Monoclinic PbHgZnS3 from first principles

This crystal was built from CdHgZnS3 (C2; itself made from HgS by substitution) by replacing Cd by Pb.

Method
VASP relaxed the cell in r2SCAN, with PBE PAW potentials (S, Zn, Hg, Pb_d), a 450 eV cutoff, Gaussian smearing of 0.02 eV. That geometry also served for the hybrid HSE06@PBE (GPAW). A copy was also relaxed with PBEsol (VASP).

Computing times, on virtual CPUs of a shared Intel Xeon server
Method | k-points | One run
r2SCAN (VASP) | 6×4×3 | not given
PBEsol (VASP) | 6×4×3 | not given
HSE06@PBE (GPAW) | 3×2×2 | 5.8 min on 4 CPUs
One run is the wall time to compute the 12-atom cell from scratch, at fixed geometry with those k-points, plus any analysis of its bands, orbitals and charges, which differs between methods.

Spin-orbit coupling is left out of the properties listed below, though the crystal holds Hg and Pb. The formation energy's elemental references include the S8 molecule.

Structure
The crystal is monoclinic (C2). Its primitive cell in fractional coordinates:
a, b, c = 4.473, 6.529, 10.382 Å; α, β, γ = 109.05°, 102.44°, 90°
S 0.5613 0 0
S 0.0488 0.9146 0.3564
S 0.6924 0.0854 0.6436
S 0.3073 0.5 0
S 0.5177 0.4046 0.3626
S 0.1551 0.5954 0.6374
Zn 0.8913 0.2568 0.4988
Zn 0.3924 0.7432 0.5012
Pb 0.6589 0.5645 0.826
Pb 0.8329 0.4355 0.174
Hg 0.3093 0.9346 0.1767
Hg 0.1326 0.0654 0.8233

Stability
At 0 K, the machine-learned potential PET-OMAD-S+D3(BJ) finds no imaginary vibration in a supercell of 48 atoms.

Properties
Property | Method and value
Band gap (eV) | r2SCAN gives 0.82, HSE06@PBE gives 1.20, PBEsol gives 0.41
Formation energy (eV/atom) | r2SCAN gives −0.497, PBEsol gives −0.393
Volume per atom (Å³) | r2SCAN gives 23.25, PBEsol gives 22.21
Harmonic-mean electron mass (m_e) | r2SCAN gives 0.490, PBEsol gives 0.543

In r2SCAN the gap is indirect; the valence edge is mainly S p; the conduction edge is mainly S p and Hg s.